Relaxed structures from a DFT study of interstitial Cr in BN (F-43m)

They can include metastable forms and reference structures, such as a clean host or a free molecule. Learned potentials proposed many of the starting structures, and made any amorphous part.

A periodic cell (B140CrN140, charge +3, net moment 3 μB), relaxed in r2SCAN with forces of up to 0.14 eV/Å left:
281
Lattice="0 -10.829 -7.2194 10.829 7.2194 0 7.2194 0 10.829" pbc="T T T"
B 10.782 -3.599 -7.177
N 0.893 -9.921 -6.306
N 2.702 -8.084 -6.276
N 9.912 -4.511 -6.301
B 3.616 -9.012 -5.386
B 1.793 -7.195 -5.38
B 5.425 -7.213 -5.394
B 7.225 -5.415 -5.408
B 9.017 -3.607 -5.4
B 10.817 -1.792 -5.394
N 2.708 -9.92 -4.511
N 0.896 -8.114 -4.501
N 4.516 -8.114 -4.502
N 2.704 -6.304 -4.494
N 6.324 -6.315 -4.503
N 4.515 -4.507 -4.499
N 8.126 -4.515 -4.506
N 6.331 -2.724 -4.51
N 9.926 -2.705 -4.506
B 1.804 -9.018 -3.602
B 3.608 -7.214 -3.597
B 7.225 -7.219 -3.61
B 1.798 -5.414 -3.597
B 5.418 -5.415 -3.598
B 9.033 -5.409 -3.612
B 3.609 -3.621 -3.6
B 7.232 -3.621 -3.602
B 10.834 -3.604 -3.607
B 5.458 -1.849 -3.601
B 9.029 -1.807 -3.602
B 10.822 0.003 -3.599
N 2.707 -8.118 -2.703
N 6.316 -8.123 -2.71
N 4.515 -6.316 -2.7
N 8.13 -6.313 -2.709
N 2.704 -4.511 -2.698
N 6.321 -4.514 -2.699
N 9.935 -4.512 -2.708
N 4.509 -2.708 -2.702
N 8.132 -2.717 -2.702
N 11.733 -2.703 -2.707
N 6.342 -0.93 -2.711
N 9.925 -0.904 -2.702
N 8.118 0.896 -2.707
N 11.727 0.903 -2.7
B 3.607 -9.023 -1.806
B 5.411 -7.219 -1.802
B 9.044 -7.187 -1.836
B 3.61 -5.419 -1.797
B 7.225 -5.411 -1.801
B 10.844 -5.401 -1.814
B 1.794 -3.635 -1.794
B 5.421 -3.62 -1.792
B 9.035 -3.612 -1.802
B 12.638 -3.603 -1.81
B 3.61 -1.854 -1.762
B 7.24 -1.823 -1.797
B 10.832 -1.804 -1.801
B 5.463 -0.043 -1.805
B 9.027 -0.005 -1.799
B 12.632 0 -1.8
B 7.227 1.799 -1.803
B 10.821 1.795 -1.801
N 4.514 -8.122 -0.902
N 8.093 -8.09 -0.937
N 2.708 -6.318 -0.898
N 6.316 -6.313 -0.898
N 9.936 -6.315 -0.903
N 4.513 -4.515 -0.896
N 8.127 -4.515 -0.899
N 11.738 -4.508 -0.906
N 2.7 -2.73 -0.879
N 6.32 -2.711 -0.898
N 9.931 -2.71 -0.901
N 13.539 -2.705 -0.905
N 4.504 -0.895 -0.908
N 8.126 -0.908 -0.899
N 11.733 -0.903 -0.899
N 6.315 0.9 -0.904
N 9.924 0.898 -0.898
N 8.115 2.699 -0.899
N 11.725 2.699 -0.896
N 9.899 4.487 -0.897
N 0.817 -0.965 -0.832
B 5.401 -9.024 -0.003
B 3.609 -7.22 0.002
B 7.19 -7.189 0.013
B 5.411 -5.412 0.005
B 9.029 -5.401 0.001
B 12.648 -5.396 -0.011
B 3.613 -3.628 0.016
B 7.224 -3.612 0.006
B 10.835 -3.605 -0.002
B 14.437 -3.607 -0.008
B 1.81 -1.843 0.039
B 5.424 -1.814 0.01
B 9.03 -1.81 0.004
B 12.636 -1.804 -0.002
B 7.229 -0.011 0.007
B 10.83 -0.005 0.001
B 5.458 1.801 0.046
B 9.025 1.797 0.002
B 12.634 1.797 0.004
B 7.231 3.612 0.007
B 10.825 3.593 0.007
B 9.012 5.412 0.008
B 3.651 0.006 0.052
N 6.317 -8.122 0.904
N 4.515 -6.318 0.903
N 8.115 -6.306 0.907
N 11.745 -6.304 0.903
N 2.709 -4.519 0.907
N 6.317 -4.511 0.904
N 9.931 -4.513 0.904
N 13.542 -4.507 0.898
N 4.512 -2.707 0.902
N 8.124 -2.712 0.904
N 11.735 -2.709 0.902
N 15.343 -2.707 0.899
N 2.706 -0.894 0.899
N 6.319 -0.905 0.904
N 9.929 -0.907 0.905
N 13.539 -0.904 0.902
N 4.537 0.912 0.93
N 8.124 0.898 0.905
N 11.733 0.899 0.904
N 6.334 2.711 0.92
N 9.927 2.702 0.906
N 8.125 4.511 0.909
N 11.729 4.503 0.914
B 7.175 -9.004 1.842
B 5.406 -7.211 1.809
B 3.613 -5.416 1.804
B 7.207 -5.399 1.814
B 10.834 -5.396 1.807
B 5.415 -3.61 1.805
B 9.024 -3.61 1.805
B 12.638 -3.607 1.8
B 16.226 -3.61 1.805
B 3.617 -1.807 1.809
B 7.221 -1.813 1.804
B 10.831 -1.81 1.8
B 14.437 -1.804 1.801
B 1.805 0.005 1.816
B 5.431 -0.005 1.822
B 9.028 -0.007 1.801
B 12.637 -0.002 1.8
B 7.234 1.801 1.815
B 10.835 1.801 1.801
B 9.031 3.608 1.807
B 12.64 3.604 1.808
B 10.829 5.416 1.813
B 8.975 -7.154 1.851
N 6.306 -9.926 2.715
N 8.111 -8.113 2.72
N 6.315 -6.313 2.709
N 9.921 -6.294 2.729
N 4.514 -4.51 2.704
N 8.118 -4.509 2.711
N 11.736 -4.514 2.706
N 15.344 -4.509 2.708
N 6.316 -2.71 2.705
N 9.927 -2.713 2.705
N 13.541 -2.71 2.704
N 4.514 -0.902 2.706
N 8.123 -0.909 2.704
N 11.736 -0.908 2.705
N 15.345 -0.903 2.702
N 6.327 0.901 2.715
N 9.932 0.898 2.707
N 13.544 0.901 2.701
N 8.131 2.706 2.713
N 11.738 2.707 2.704
N 9.932 4.514 2.707
N 13.539 4.516 2.701
N 11.734 6.321 2.705
B 7.198 -7.201 3.631
B 5.413 -5.41 3.607
B 9.009 -5.394 3.629
B 12.644 -5.4 3.615
B 7.211 -3.612 3.608
B 10.827 -3.62 3.601
B 14.44 -3.608 3.611
B 5.413 -1.81 3.603
B 9.017 -1.82 3.594
B 12.639 -1.814 3.594
B 16.231 -1.797 3.62
B 3.61 0.002 3.607
B 7.218 -0.012 3.6
B 10.836 -0.006 3.589
B 14.454 0.003 3.593
B 5.413 1.803 3.609
B 9.032 1.802 3.596
B 12.653 1.814 3.588
B 10.844 3.622 3.593
B 14.444 3.615 3.6
B 12.641 5.422 3.603
B 8.988 -8.973 3.684
B 10.819 -7.138 3.693
N 8.113 -6.31 4.522
N 11.739 -6.288 4.543
N 6.312 -4.512 4.51
N 9.922 -4.509 4.52
N 13.543 -4.512 4.516
N 4.511 -2.706 4.504
N 8.117 -2.713 4.508
N 11.734 -2.729 4.496
N 15.342 -2.708 4.515
N 6.314 -0.907 4.506
N 9.93 -0.916 4.501
N 13.56 -0.911 4.488
N 17.14 -0.898 4.518
N 4.511 0.903 4.508
N 8.127 0.896 4.51
N 11.751 0.905 4.493
N 15.348 0.903 4.503
N 9.937 2.715 4.501
N 13.543 2.713 4.503
N 11.739 4.518 4.504
N 13.539 6.322 4.505
B 12.707 0.007 5.342
B 7.207 -5.413 5.419
B 10.826 -5.397 5.441
B 5.409 -3.611 5.404
B 9.01 -3.623 5.41
B 12.64 -3.62 5.416
B 10.823 -1.854 5.366
B 7.2 -1.826 5.392
B 14.452 -1.812 5.415
B 5.398 -0.01 5.396
B 9.007 -0.04 5.369
B 16.242 0.004 5.418
B 7.19 1.79 5.379
B 14.462 1.813 5.392
B 10.876 1.851 5.353
B 12.654 3.63 5.394
B 14.439 5.419 5.402
N 11.798 -0.984 6.228
N 9.962 0.899 6.25
N 8.112 -4.517 6.319
N 6.308 -2.714 6.31
N 9.924 -2.719 6.312
N 8.114 -0.916 6.306
N 15.345 -0.907 6.316
N 6.307 0.897 6.304
N 13.569 0.903 6.286
N 17.139 0.903 6.321
N 11.744 2.715 6.31
N 15.342 2.708 6.311
N 13.541 4.517 6.309
N 15.337 6.316 6.308
B 11.136 0.014 6.923
B 8.908 1.906 7.095
B 7.194 -3.637 7.212
B 8.978 -1.875 7.184
B 7.155 -0.046 7.165
B 14.461 -0.009 7.214
B 12.7 1.833 7.174
B 16.237 1.799 7.219
B 14.448 3.617 7.206
B 10.871 3.655 7.201
B 16.221 5.399 7.202
N 11.868 0.809 7.998
N 8.089 -2.741 8.12
N 6.296 -0.921 8.113
N 8.053 0.864 8.122
N 13.543 2.712 8.121
N 17.132 2.696 8.122
N 15.336 4.508 8.117
N 9.815 -1.032 8.197
Cr 10.018 0.833 8.216
N 9.934 2.783 8.166
B 7.142 -1.88 9.012
B 8.707 -0.319 8.972
B 16.225 3.589 9.021
B 12.68 3.66 9.018
B 14.447 5.425 9.02
B 10.781 2.136 9.364
N 13.556 4.53 9.93
N 11.811 2.8 9.998
N 10.012 1.034 10.069

A periodic cell (B64CrN64, charge +1, net moment 1 μB), relaxed in r2SCAN:
129
Lattice="-7.2194 0 7.2194 0 7.2194 7.2194 -7.2194 7.2194 0" pbc="T T T"
B -5.407 5.41 0.013
B -7.225 7.208 0.018
B -3.534 1.861 1.75
B -5.392 3.664 1.757
B -7.222 5.421 1.808
B -9.019 7.223 1.805
N -2.686 2.728 2.696
N -4.5 4.531 2.696
N -6.318 6.319 2.705
N -8.123 8.124 2.706
B -5.2 2.04 3.487
B -7.225 3.639 3.623
B -3.586 3.641 3.598
B -9.024 5.417 3.614
B -5.414 5.425 3.607
B -1.845 5.383 3.618
B -10.8 7.212 3.619
B -7.22 7.222 3.61
B -9.019 9.026 3.608
B -7.226 10.813 3.624
N -4.492 2.736 4.527
N -6.318 4.521 4.512
N -2.73 4.502 4.517
N -8.122 6.32 4.51
N -4.515 6.32 4.509
N -9.928 8.123 4.51
N -6.318 8.124 4.51
N -8.131 9.92 4.517
B -9.011 3.609 5.411
B -5.434 3.616 5.425
B -1.823 3.597 5.417
B -10.814 5.413 5.418
B -7.221 5.418 5.413
B -3.631 5.412 5.419
B -9.024 7.218 5.414
B -5.414 7.224 5.406
B -1.845 7.214 5.449
B -10.832 9.01 5.421
B -7.222 9.023 5.41
B -5.407 10.819 5.422
B -12.627 7.174 5.47
B -7.23 12.568 5.483
N -6.32 2.694 6.31
N -8.113 4.515 6.314
N -4.531 4.51 6.319
N -9.918 6.32 6.317
N -6.318 6.317 6.309
N -2.731 6.312 6.328
N -11.735 8.115 6.319
N -8.13 8.124 6.311
N -4.5 8.133 6.298
N -9.949 9.923 6.31
N -6.317 9.938 6.306
N -8.144 11.714 6.335
B -9.012 1.81 7.215
B -5.421 1.8 7.221
B -10.805 3.632 7.199
B -7.218 3.61 7.221
B -3.631 3.608 7.223
B -9.011 5.421 7.222
B -5.434 5.407 7.215
B -1.823 5.414 7.234
B -10.831 7.22 7.219
B -7.224 7.209 7.193
B -3.586 7.233 7.19
B -9.059 9.023 7.194
B -5.392 9.073 7.168
B -7.223 10.849 7.201
N -6.303 8.164 8.015
N -8.115 2.711 8.118
N -9.912 4.524 8.116
N -6.321 4.519 8.134
N -11.727 6.32 8.122
N -8.105 6.329 8.134
N -4.491 6.303 8.093
N -13.54 8.118 8.123
N -9.944 8.127 8.105
N -2.685 8.134 8.1
N -11.744 9.928 8.121
N -8.17 9.985 8.063
N -4.49 9.956 8.092
N -9.949 11.739 8.126
N -6.317 11.743 8.111
N -8.132 13.531 8.129
B -5.203 7.339 8.793
B -7.343 9.154 8.898
B -7.218 1.806 9.025
B -9.012 3.616 9.021
B -5.421 3.61 9.031
B -10.816 5.431 9.018
B -12.633 7.221 9.025
B -9.036 7.233 9.01
B -10.841 9.028 9.022
B -9.059 10.857 9.029
B -10.832 12.629 9.041
B -7.242 5.391 9.071
N -8.215 8.211 9.839
N -8.146 4.489 9.939
N -9.923 6.322 9.928
N -11.733 8.123 9.925
N -4.377 8.188 9.861
N -13.54 9.926 9.93
N -9.945 9.944 9.923
N -6.303 10.035 9.883
N -11.735 11.729 9.935
N -8.13 11.738 9.925
N -9.928 13.538 9.925
Cr -6.324 8.049 10.001
N -6.432 6.148 10.12
B -10.828 7.223 10.827
B -12.633 9.026 10.829
B -9.035 9.04 10.817
B -10.831 10.832 10.831
B -12.627 12.581 10.877
B -7.182 6.87 11.181
N -9.924 8.121 11.726
N -11.727 9.926 11.729
N -8.105 9.914 11.72
N -9.918 11.732 11.729
N -11.724 13.532 11.736
N -8.243 6.222 11.827
N -13.537 11.687 11.775
N -6.431 7.927 11.902
B -10.816 9.033 12.62
B -7.241 8.979 12.66
N -9.912 9.932 13.525
N -11.721 11.735 13.533
N -8.146 8.109 13.56
N -13.537 13.492 13.581

A periodic cell (B64CrN64, charge +3, net moment 3 μB), relaxed in HSE06:
129
Lattice="-7.2194 0 7.2194 0 7.2194 7.2194 -7.2194 7.2194 0" pbc="T T T"
B -1.785 1.763 0.033
B -3.628 3.611 0.027
B -7.206 7.206 0.004
B -1.782 0.01 1.79
B -3.59 1.793 1.815
B -5.35 3.611 1.755
B -1.792 3.603 1.815
B -7.175 5.447 1.759
N -2.693 2.695 2.708
N -4.479 4.505 2.685
N -6.306 6.314 2.705
N -8.112 8.113 2.71
B -6.919 3.607 3.33
B -3.623 0.01 3.632
B -5.372 1.762 3.624
B -3.583 3.598 3.61
B -5.356 5.428 3.573
B -1.798 5.404 3.616
B -7.181 7.248 3.596
B -3.613 7.196 3.603
B -9.012 9.024 3.617
B -5.42 9.012 3.601
B -7.216 10.822 3.615
N -6.186 4.414 4.4
N -4.485 2.679 4.509
N -2.7 4.502 4.514
N -4.509 6.304 4.514
N -9.924 8.118 4.52
N -6.309 8.117 4.516
N -8.116 9.918 4.516
Cr -8.028 4.44 4.607
N -8.113 6.379 4.557
B -5.367 3.565 5.416
B -3.598 5.398 5.417
B -12.633 7.213 5.429
B -5.384 7.237 5.409
B -1.803 7.189 5.421
B -10.821 9.017 5.427
B -7.217 9.029 5.42
B -3.66 8.955 5.404
B -9.018 10.822 5.419
B -5.422 10.82 5.417
B -7.215 12.624 5.419
B -10.862 5.426 5.454
B -9.066 7.268 5.462
B -7.267 5.732 5.753
N -6.319 2.708 6.311
N -4.51 4.501 6.316
N -9.93 6.316 6.33
N -2.703 6.299 6.322
N -11.73 8.117 6.321
N -8.123 8.13 6.337
N -4.509 8.104 6.322
N -9.924 9.92 6.321
N -6.311 9.917 6.32
N -8.114 11.721 6.321
N -6.237 6.388 6.386
N -8.036 4.624 6.451
B -12.627 5.418 7.217
B -10.841 7.225 7.236
B -3.595 7.199 7.226
B -12.628 9.014 7.226
B -9.035 9.027 7.228
B -5.41 9.019 7.22
B -10.828 10.812 7.22
B -7.213 10.823 7.212
B -9.016 12.618 7.215
B -7.176 3.605 7.267
B -9.049 5.45 7.285
B -5.377 5.394 7.258
B -7.228 7.271 7.288
N -8.114 2.704 8.119
N -9.92 4.505 8.124
N -6.293 4.509 8.147
N -11.727 6.313 8.123
N -4.497 6.303 8.133
N -13.532 8.116 8.12
N -9.928 8.117 8.127
N -6.306 8.118 8.134
N -2.694 8.105 8.131
N -11.731 9.917 8.122
N -8.116 9.915 8.122
N -4.495 9.914 8.118
N -9.922 11.717 8.124
N -6.298 11.726 8.113
N -8.112 13.528 8.12
N -8.12 6.336 8.156
B -10.813 5.416 9.023
B -3.624 5.389 9.008
B -12.621 7.224 9.016
B -9.031 7.219 9.042
B -5.405 7.202 9.041
B -14.425 9.02 9.025
B -10.84 9.005 9.015
B -7.223 8.989 9.001
B -12.63 10.812 9.033
B -9.039 10.788 8.992
B -7.211 5.41 9.051
N -6.246 9.844 9.848
N -8.115 4.505 9.931
N -9.923 6.308 9.929
N -6.308 6.31 9.939
N -11.731 8.111 9.925
N -8.117 8.113 9.931
N -4.496 8.102 9.934
N -13.534 9.917 9.928
N -9.929 9.909 9.921
N -11.731 11.718 9.928
N -8.087 11.72 9.869
N -9.95 13.556 9.9
B -9.137 12.728 10.711
B -7.215 7.203 10.841
B -9.06 8.956 10.801
B -10.881 10.777 10.787
B -12.637 12.622 10.841
N -8.117 6.306 11.736
N -9.944 8.085 11.73
N -6.313 8.115 11.736
N -11.741 9.902 11.728
N -13.531 11.721 11.736
N -9.984 11.687 11.737
N -11.725 13.527 11.74
N -8.212 9.801 11.8
B -9.329 10.505 12.58
B -7.212 8.973 12.675
N -11.73 11.722 13.543
N -13.53 13.528 13.538
N -8.12 8.093 13.554
N -9.993 9.855 13.602

A periodic cell (B64CrN64, charge +2, net moment 2 μB), relaxed in HSE06:
129
Lattice="-7.2194 0 7.2194 0 7.2194 7.2194 -7.2194 7.2194 0" pbc="T T T"
B -1.777 1.775 0.03
B -5.424 5.431 0.035
B -7.211 7.212 0.011
B -3.574 3.557 0.06
B -3.597 1.807 1.807
B -5.411 3.609 1.816
B -1.791 3.593 1.825
B -7.212 5.415 1.811
B -3.606 5.405 1.822
B -9.008 7.215 1.811
B -5.414 7.212 1.814
B -7.21 9.014 1.814
N -2.701 2.701 2.713
N -4.508 4.506 2.711
N -6.311 6.311 2.712
N -8.114 8.114 2.714
B -3.601 0.042 3.577
B -5.415 1.816 3.607
B -7.202 3.605 3.618
B -3.606 3.604 3.617
B -8.973 5.425 3.599
B -5.409 5.408 3.616
B -1.805 5.406 3.618
B -7.211 7.214 3.61
B -3.606 7.202 3.619
B -9.025 9.015 3.613
B -5.423 8.99 3.595
B -7.24 10.803 3.616
N -4.511 2.703 4.513
N -6.311 4.506 4.517
N -2.706 4.506 4.517
N -8.112 6.312 4.516
N -4.508 6.311 4.517
N -9.929 8.115 4.511
N -6.317 8.115 4.516
N -8.136 9.907 4.518
B -7.201 1.792 5.431
B -3.613 1.802 5.416
B -5.407 3.603 5.422
B -7.203 5.406 5.42
B -3.606 5.408 5.421
B -9.013 7.224 5.403
B -5.411 7.209 5.416
B -1.791 7.2 5.432
B -7.251 8.992 5.413
B -9.036 10.821 5.423
B -7.24 12.629 5.441
B -8.928 3.538 5.485
B -3.574 8.965 5.466
B -5.568 10.706 5.545
B -10.556 5.285 5.665
N -6.306 2.698 6.325
N -8.092 4.494 6.341
N -4.511 4.51 6.32
N -6.318 6.317 6.314
N -2.701 6.31 6.322
N -11.733 8.109 6.31
N -8.136 8.112 6.315
N -4.506 8.112 6.327
N -9.935 9.921 6.321
N -8.136 11.725 6.336
N -9.889 6.331 6.352
N -6.363 9.867 6.375
B -7.202 3.594 7.232
B -3.614 3.609 7.223
B -5.415 5.418 7.209
B -10.846 7.226 7.235
B -7.227 7.216 7.209
B -3.597 7.218 7.218
B -12.632 9.018 7.227
B -9.04 9.024 7.22
B -5.41 9.001 7.242
B -9.026 12.632 7.23
B -8.985 5.392 7.262
B -7.252 10.832 7.253
N -8.107 2.695 8.136
N -9.91 4.497 8.14
N -6.336 4.516 8.105
N -11.727 6.311 8.13
N -8.137 6.318 8.114
N -4.512 6.346 8.093
N -13.527 8.113 8.13
N -9.939 8.12 8.122
N -6.33 8.136 8.106
N -2.695 8.111 8.132
N -11.733 9.932 8.133
N -8.136 9.927 8.13
N -4.507 9.915 8.13
N -9.93 11.731 8.127
N -6.317 11.727 8.127
N -8.114 13.529 8.128
B -5.446 3.629 9.002
B -7.259 5.413 8.99
B -3.601 5.448 8.983
B -9.041 7.217 9.027
B -5.417 7.281 8.964
B -10.845 9.008 9.018
B -7.227 9.035 9.027
B -9.012 10.841 9.019
N -6.432 6.414 9.829
N -11.847 11.881 9.792
N -8.117 4.509 9.932
N -9.925 6.311 9.931
N -11.727 8.111 9.931
N -8.137 8.128 9.924
N -4.512 8.149 9.896
N -13.526 9.929 9.939
N -9.887 9.89 9.911
N -6.318 9.928 9.925
N -8.112 11.726 9.93
N -9.922 13.527 9.935
B -5.451 5.726 10.52
B -7.259 7.255 10.832
B -8.984 8.981 10.851
B -10.557 10.578 10.955
N -11.847 13.672 11.581
N -8.118 6.311 11.733
N -9.91 8.101 11.745
N -6.337 8.138 11.726
N -8.092 9.9 11.748
Cr -11.721 11.803 11.658
N -11.706 9.843 11.757
N -13.617 11.66 11.804
N -9.785 11.667 11.794
B -5.446 7.243 12.615
N -8.107 8.107 13.547
N -13.526 13.524 13.532
N -9.899 9.895 13.566
N -11.709 11.702 13.618

A periodic cell (B64CrN64, charge +1, net moment 1 μB), relaxed in HSE06:
129
Lattice="-7.2194 0 7.2194 0 7.2194 7.2194 -7.2194 7.2194 0" pbc="T T T"
B -1.782 1.785 0.022
B -5.421 5.426 0.029
B -3.588 3.562 0.054
B -3.602 1.817 1.8
B -5.418 3.612 1.812
B -1.792 3.603 1.822
B -7.219 5.418 1.808
B -3.609 5.411 1.816
B -9.008 7.223 1.804
B -5.417 7.217 1.809
N -2.702 2.709 2.709
N -4.514 4.511 2.708
N -6.317 6.315 2.709
N -8.113 8.124 2.709
B -3.601 0.056 3.564
B -5.42 1.822 3.599
B -1.806 1.804 3.611
B -7.214 3.609 3.614
B -3.608 3.61 3.612
B -8.994 5.423 3.603
B -5.415 5.414 3.613
B -1.803 5.411 3.615
B -7.219 7.218 3.609
B -3.609 7.21 3.615
B -5.42 8.998 3.601
B -7.23 10.812 3.627
N -4.515 2.71 4.507
N -6.318 4.512 4.513
N -2.709 4.512 4.513
N -8.122 6.316 4.513
N -4.513 6.316 4.513
N -9.929 8.127 4.504
N -6.325 8.117 4.514
N -8.14 9.91 4.517
B -7.208 1.8 5.42
B -3.615 1.806 5.41
B -5.413 3.61 5.417
B -1.817 3.606 5.42
B -7.214 5.412 5.417
B -3.609 5.414 5.417
B -9.028 7.224 5.402
B -5.418 7.215 5.414
B -1.792 7.205 5.424
B -7.255 8.996 5.415
B -7.23 12.618 5.433
B -8.948 3.555 5.47
B -3.589 8.973 5.463
B -5.544 10.698 5.549
B -10.618 5.292 5.644
N -6.311 2.705 6.319
N -8.101 4.501 6.337
N -4.515 4.517 6.315
N -9.907 6.33 6.344
N -6.326 6.323 6.31
N -2.703 6.316 6.315
N -11.736 8.117 6.302
N -8.145 8.113 6.314
N -4.513 8.112 6.327
N -9.939 9.927 6.317
N -8.14 11.728 6.335
N -6.369 9.864 6.38
B -5.414 1.806 7.22
B -7.208 3.606 7.226
B -3.616 3.616 7.22
B -5.42 5.427 7.204
B -1.806 5.416 7.223
B -14.426 7.215 7.219
B -10.85 7.229 7.227
B -7.237 7.22 7.209
B -3.602 7.226 7.21
B -9.046 9.027 7.219
B -5.419 9.003 7.242
B -7.256 10.831 7.25
B -9 5.401 7.251
N -8.108 2.703 8.132
N -9.915 4.501 8.139
N -6.342 4.525 8.097
N -11.733 6.318 8.129
N -8.145 6.322 8.111
N -4.513 6.362 8.077
N -13.527 8.12 8.124
N -9.946 8.125 8.119
N -6.34 8.138 8.106
N -2.696 8.12 8.124
N -11.736 9.941 8.126
N -8.145 9.931 8.13
N -4.513 9.916 8.132
N -9.929 11.74 8.117
N -6.325 11.73 8.128
N -8.113 13.535 8.12
B -5.437 3.657 9
B -7.258 5.421 8.994
B -3.601 5.462 8.97
B -9.046 7.222 9.023
B -5.425 7.285 8.961
B -14.426 9.026 9.031
B -10.849 9.019 9.017
B -7.237 9.037 9.025
B -9.027 10.845 9.021
N -6.434 6.41 9.834
N -11.841 11.924 9.755
N -8.118 4.514 9.932
N -9.929 6.315 9.929
N -11.732 8.115 9.926
N -8.145 8.133 9.922
N -4.513 8.168 9.882
N -13.52 9.941 9.937
N -9.906 9.9 9.914
N -6.327 9.934 9.921
N -8.122 11.731 9.927
N -9.917 13.542 9.921
B -5.368 5.764 10.481
B -7.258 7.251 10.825
B -9 8.994 10.844
B -10.623 10.606 10.947
N -11.842 13.709 11.537
N -8.118 6.312 11.73
N -9.915 8.105 11.742
N -6.342 8.147 11.718
N -8.101 9.907 11.743
Cr -11.74 11.806 11.66
N -11.72 9.826 11.774
N -13.625 11.638 11.826
N -9.794 11.668 11.795
B -5.436 7.245 12.588
N -8.108 8.112 13.541
N -13.519 13.526 13.522
N -9.905 9.9 13.563
N -11.72 11.688 13.639

A periodic cell (B64CrN64), relaxed in HSE06:
129
Lattice="-7.2194 0 7.2194 0 7.2194 7.2194 -7.2194 7.2194 0" pbc="T T T"
B -5.403 5.406 0.031
B -7.216 7.205 0.035
B -3.537 1.852 1.782
B -5.386 3.655 1.797
B -7.211 5.413 1.83
B -9.01 7.22 1.826
B -5.405 7.217 1.825
B -7.208 9.023 1.826
N -2.675 2.727 2.721
N -4.481 4.538 2.72
N -6.307 6.316 2.728
N -8.112 8.121 2.728
B -5.205 2.061 3.508
B -7.191 3.63 3.642
B -3.575 3.64 3.628
B -9.012 5.412 3.633
B -5.4 5.421 3.632
B -1.825 5.391 3.641
B -10.8 7.219 3.635
B -7.21 7.217 3.631
B -3.599 7.218 3.63
B -9.01 9.025 3.631
B -5.405 9.024 3.631
B -7.214 10.816 3.645
N -6.304 4.525 4.545
N -2.711 4.506 4.541
N -8.112 6.316 4.53
N -4.503 6.318 4.534
N -9.915 8.122 4.533
N -6.309 8.12 4.532
N -8.121 9.921 4.539
N -4.465 2.735 4.563
B -8.999 3.601 5.426
B -5.415 3.614 5.449
B -10.808 5.411 5.435
B -7.207 5.413 5.435
B -3.614 5.412 5.443
B -9.017 7.215 5.433
B -5.404 7.219 5.431
B -10.821 9.013 5.445
B -7.214 9.022 5.433
B -9.026 10.82 5.443
B -5.403 10.819 5.442
B -12.616 7.184 5.484
B -1.824 7.21 5.46
B -7.221 12.583 5.489
N -6.308 2.695 6.335
N -8.104 4.509 6.334
N -4.515 4.511 6.345
N -9.911 6.315 6.336
N -6.31 6.309 6.328
N -2.714 6.312 6.347
N -11.721 8.114 6.345
N -8.123 8.119 6.327
N -4.492 8.129 6.319
N -9.933 9.922 6.334
N -6.31 9.935 6.327
N -8.127 11.716 6.354
B -9.005 1.804 7.237
B -10.802 3.622 7.223
B -7.207 3.606 7.242
B -9.005 5.413 7.243
B -5.418 5.409 7.241
B -10.828 7.217 7.235
B -7.215 7.2 7.211
B -3.579 7.227 7.217
B -12.628 9.019 7.241
B -9.05 9.02 7.215
B -5.396 9.06 7.196
B -10.834 10.829 7.245
B -7.211 10.84 7.233
B -9.028 12.63 7.253
N -6.293 8.132 8.012
N -8.105 2.707 8.14
N -9.907 4.517 8.138
N -11.722 6.315 8.142
N -4.482 6.307 8.121
N -13.53 8.116 8.143
N -9.951 8.121 8.115
N -2.677 8.13 8.124
N -11.732 9.929 8.141
N -4.487 9.95 8.116
N -8.151 9.975 8.091
N -9.934 11.737 8.149
N -6.307 11.739 8.135
N -8.12 13.527 8.15
N -6.31 4.516 8.153
N -8.104 6.318 8.152
B -5.225 7.346 8.833
B -7.439 9.018 8.921
B -9.005 3.613 9.044
B -10.811 5.425 9.043
B -9.053 7.218 9.027
B -10.835 9.026 9.04
B -9.04 10.848 9.049
B -7.228 5.393 9.098
B -12.629 10.83 9.051
B -10.822 12.631 9.06
N -8.278 8.201 9.829
N -9.924 6.312 9.947
N -11.726 8.119 9.947
N -4.37 8.186 9.892
N -9.945 9.948 9.941
N -8.114 11.732 9.947
N -9.915 13.535 9.947
N -8.137 4.487 9.96
Cr -6.334 8.093 10.002
N -13.53 9.924 9.95
N -6.225 10.071 9.965
N -11.72 11.724 9.952
N -6.397 6.146 10.118
B -9.041 9.033 10.826
B -10.824 10.83 10.849
B -12.618 12.587 10.884
B -7.138 6.922 11.152
N -9.919 8.118 11.749
N -8.095 9.904 11.734
N -9.909 11.726 11.747
N -8.209 6.243 11.826
N -11.72 9.923 11.751
N -13.527 11.69 11.792
N -11.712 13.53 11.755
N -6.395 7.945 11.932
B -10.81 9.026 12.643
B -7.224 8.971 12.675
N -9.904 9.926 13.545
N -8.137 8.109 13.581
N -11.714 11.731 13.553
N -13.527 13.494 13.6
